Cubic Zn4HfSnO8 from first principles

This crystal was built from Zn2SnO4 (Fd-3m) by replacing 50% of the Sn by Hf in an ordered pattern.

Structure relaxed by PBEsol in the program VASP. Also run on that structure: the hybrid HSE06@PBE (GPAW) and r2SCAN (VASP). Relaxed separately: the machine-learned potential MACE-MPA-0.

Computing times, on virtual CPUs of a shared server
Method | k-points | One run
PBEsol (VASP) | 5×5×5 | not given
r2SCAN (VASP) | 5×5×5 | not given
HSE06@PBE (GPAW) | 3×3×3 | 4.7 min on 4 CPUs
MACE-MPA-0 | n/a | under 1 s on 1 CPU
One run is the wall time to compute the 14-atom cell from scratch, at fixed geometry with those k-points, plus any analysis of its bands, orbitals and charges, which differs between methods.

data_Zn4HfSnO8
_symmetry_space_group_name_H-M 'F-43m'
_symmetry_Int_Tables_number 216
_cell_length_a 8.649
_cell_length_b 8.649
_cell_length_c 8.649
_cell_angle_alpha 90
_cell_angle_beta 90
_cell_angle_gamma 90
loop_
_atom_site_label
_atom_site_fract_x
_atom_site_fract_y
_atom_site_fract_z
O1 0.1307 0.1307 0.6307
O2 0.1175 0.1175 0.1175
Zn1 0.126 0.126 0.874
Hf1 0 0 0.5
Sn1 0.25 0.25 0.25

Hf has 4 O at 1.96 Å; Zn has 6 O at 2.11 Å; Sn has 4 O at 1.99 Å.

Property | Method and value
Band gap (eV) | PBEsol gives 0.98, HSE06@PBE gives 2.89, r2SCAN gives 1.63
Formation energy (eV/atom) | PBEsol gives −1.871, MACE-MPA-0 gives −1.928
Volume per atom (Å³) | PBEsol gives 11.55, MACE-MPA-0 gives 12.04
Bulk modulus (GPa) | PBEsol gives 170, MACE-MPA-0 gives 144
Harmonic-mean electron mass (m_e) | PBEsol gives 0.213, r2SCAN gives 0.250
Shear modulus (GPa) | PBEsol gives 48, MACE-MPA-0 gives 48
Debye temperature from elasticity (K) | PBEsol gives 388, MACE-MPA-0 gives 390

In PBEsol the gap is direct; the valence edge is mainly O p and Zn d; the conduction edge is mainly O s, Sn s and Zn s.

At 0 K, PBEsol finds no imaginary vibration at the zone centre.